Relaxed structures: LiAlSe2

One point defect at a time was put into LiAlSe2: Al vacancy; Se vacancy. The perfect cell has 32 atoms. Its lattice was held, and the atoms relaxed.

A neutral Al vacancy in LiAlSe2 (I-42d), 32-atom cell, spin-polarized, relaxed in HSE06 (our DFT code):
31
Lattice="-5.8674 -5.8674 0 -5.8674 5.8674 0 0 -5.8674 -10.7771" pbc="T T T"
Li -5.876 -5.989 -10.764
Se -9.68 -6.801 -9.741
Se -8.022 -5.087 -9.55
Se -4.251 -7.456 -9.426
Se -1.655 -4.361 -9.431
Al -2.955 -5.902 -8.096
Li -5.773 -8.963 -8.043
Li -4.691 -1.277 -7.4
Se -4.531 -4.551 -6.89
Se -7.311 -1.324 -6.769
Se -10.306 -4.707 -6.712
Se -7.233 -7.466 -6.564
Li -8.853 -3.054 -5.546
Al -5.856 -5.893 -5.409
Li -3.085 -3.088 -5.345
Al -5.996 0.141 -5.347
Se -7.272 -4.484 -4.102
Se -10.417 -1.535 -4.059
Se -4.597 -1.449 -4.135
Se -7.327 1.491 -3.915
Al -5.903 -2.975 -2.875
Li -8.876 -0.074 -2.68
Al -5.903 2.939 -2.65
Li -2.981 -0.077 -2.642
Se -4.527 -4.324 -1.489
Se -7.264 -1.617 -1.505
Se -4.437 1.638 -1.255
Se -1.506 -1.723 -1.195
Al -8.694 -2.876 -0.112
Li -0.107 0.073 -0.047
Al -8.93 2.713 -0.033

A neutral Al vacancy in LiAlSe2 (I-42d), 32-atom cell, spin-polarized, relaxed in PBEsol (GPAW):
31
Lattice="-5.8755 -5.8755 0 -5.8755 5.8755 0 0 -5.8755 -10.6899" pbc="T T T"
Li -5.876 -5.963 -10.622
Se -9.731 -6.801 -9.682
Se -8.05 -5.095 -9.452
Se -4.261 -7.485 -9.305
Se -1.629 -4.329 -9.301
Al -2.955 -5.898 -8.009
Li -5.878 -8.833 -7.834
Li -4.51 -1.546 -7.265
Se -4.547 -4.54 -6.823
Se -7.573 -7.194 -6.664
Se -10.178 -4.826 -6.686
Se -7.274 -1.347 -6.748
Li -8.854 -3.003 -5.511
Al -6.012 -5.901 -5.429
Li -2.956 -3.106 -5.32
Al -5.936 0.069 -5.307
Se -7.338 -4.455 -4.05
Se -10.497 -1.528 -4.116
Se -4.539 -1.505 -4.109
Se -7.283 1.429 -3.892
Al -5.914 -2.981 -2.849
Li -8.915 -0.118 -2.711
Li -2.986 -0.078 -2.599
Al -5.899 2.939 -2.643
Se -4.533 -4.356 -1.496
Se -7.246 -1.578 -1.484
Se -1.513 -1.73 -1.188
Se -4.423 1.649 -1.23
Al -8.688 -2.849 -0.096
Li -0.13 0.08 -0.034
Al -8.947 2.697 -0.029

A neutral Al vacancy in LiAlSe2 (I-42d), 32-atom cell, spin-polarized, relaxed in r2SCAN (our DFT code):
31
Lattice="-5.8701 -5.8701 0 -5.8701 5.8701 0 0 -5.8701 -10.7678" pbc="T T T"
Li -5.879 -5.984 -10.752
Se -9.682 -6.81 -9.715
Se -8.015 -5.076 -9.535
Se -4.258 -7.464 -9.415
Se -1.654 -4.365 -9.424
Al -2.959 -5.907 -8.09
Li -5.817 -8.927 -8.02
Li -4.512 -1.328 -7.307
Se -4.543 -4.559 -6.89
Se -7.298 -1.33 -6.788
Se -10.301 -4.694 -6.691
Se -7.332 -7.416 -6.606
Li -8.848 -3.017 -5.534
Al -5.913 -5.905 -5.437
Al -5.995 0.12 -5.351
Li -3.067 -3.121 -5.331
Se -7.289 -4.478 -4.102
Se -10.451 -1.525 -4.076
Se -4.59 -1.463 -4.138
Se -7.318 1.468 -3.909
Al -5.91 -2.982 -2.877
Li -8.895 -0.082 -2.688
Al -5.907 2.94 -2.654
Li -2.985 -0.071 -2.639
Se -4.532 -4.326 -1.489
Se -7.269 -1.617 -1.511
Se -4.44 1.647 -1.252
Se -1.51 -1.726 -1.198
Al -8.694 -2.873 -0.107
Li -0.101 0.061 -0.035
Al -8.936 2.714 -0.031

A neutral Se vacancy in LiAlSe2 (I-42d), 32-atom cell, relaxed in HSE06 (our DFT code):
{"group": "C2", "cell": {"a": 11.735, "b": 11.735, "c": 12.271, "beta": 118.57}, "sites": [["Al", "4c", 0.0419, 0.685, 0.4096], ["Al", "4c", 0.0635, 0.4401, 0.8737], ["Al", "4c", 0.0638, 0.1886, 0.3748], ["Al", "4c", 0.0654, 0.9318, 0.8704], ["Li", "4c", 0.1809, 0.6952, 0.1374], ["Li", "4c", 0.185, 0.181, 0.1206], ["Li", "4c", 0.1989, 0.4279, 0.63], ["Li", "4c", 0.2171, 0.9626, 0.6411], ["Se", "2a", 0, 0.0382, 0], ["Se", "2a", 0, 0.5535, 0], ["Se", "2b", 0, 0.3005, 0.5], ["Se", "4c", 0.0968, 0.8058, 0.2735], ["Se", "4c", 0.1143, 0.3127, 0.2478], ["Se", "4c", 0.1157, 0.0663, 0.751], ["Se", "4c", 0.1183, 0.5567, 0.7452], ["Se", "4c", 0.2456, 0.5778, 0.5072], ["Se", "4c", 0.2477, 0.3212, 0.9957]]}

A neutral Se vacancy in LiAlSe2 (I-42d), 32-atom cell, relaxed in PBEsol (GPAW):
{"group": "C2", "cell": {"a": 11.751, "b": 11.751, "c": 12.198, "beta": 118.79}, "sites": [["Al", "4c", 0.0419, 0.6863, 0.4098], ["Al", "4c", 0.0623, 0.4411, 0.873], ["Al", "4c", 0.064, 0.1886, 0.3748], ["Al", "4c", 0.0662, 0.9322, 0.8709], ["Li", "4c", 0.1813, 0.6956, 0.14], ["Li", "4c", 0.1847, 0.1819, 0.1195], ["Li", "4c", 0.1989, 0.4281, 0.6305], ["Li", "4c", 0.2078, 0.9558, 0.6331], ["Se", "2a", 0, 0.0394, 0], ["Se", "2a", 0, 0.5554, 0], ["Se", "2b", 0, 0.3018, 0.5], ["Se", "4c", 0.0972, 0.8064, 0.2742], ["Se", "4c", 0.1158, 0.3127, 0.2479], ["Se", "4c", 0.1167, 0.0659, 0.7502], ["Se", "4c", 0.1188, 0.5577, 0.7448], ["Se", "4c", 0.2449, 0.5776, 0.5067], ["Se", "4c", 0.247, 0.3206, 0.9937]]}

A neutral Se vacancy in LiAlSe2 (I-42d), 32-atom cell, relaxed in r2SCAN (our DFT code):
{"group": "C2", "cell": {"a": 11.74, "b": 11.74, "c": 12.264, "beta": 118.6}, "sites": [["Al", "4c", 0.0422, 0.6857, 0.409], ["Al", "4c", 0.063, 0.4405, 0.8734], ["Al", "4c", 0.0639, 0.1884, 0.3749], ["Al", "4c", 0.0655, 0.9321, 0.8707], ["Li", "4c", 0.1814, 0.6948, 0.138], ["Li", "4c", 0.1849, 0.1817, 0.1204], ["Li", "4c", 0.1984, 0.4283, 0.6299], ["Li", "4c", 0.2124, 0.959, 0.637], ["Se", "2a", 0, 0.0388, 0], ["Se", "2a", 0, 0.5537, 0], ["Se", "2b", 0, 0.3004, 0.5], ["Se", "4c", 0.0971, 0.8064, 0.273], ["Se", "4c", 0.1145, 0.3128, 0.2481], ["Se", "4c", 0.1154, 0.0657, 0.7501], ["Se", "4c", 0.1181, 0.5573, 0.7453], ["Se", "4c", 0.2455, 0.578, 0.5069], ["Se", "4c", 0.2475, 0.3216, 0.9951]]}
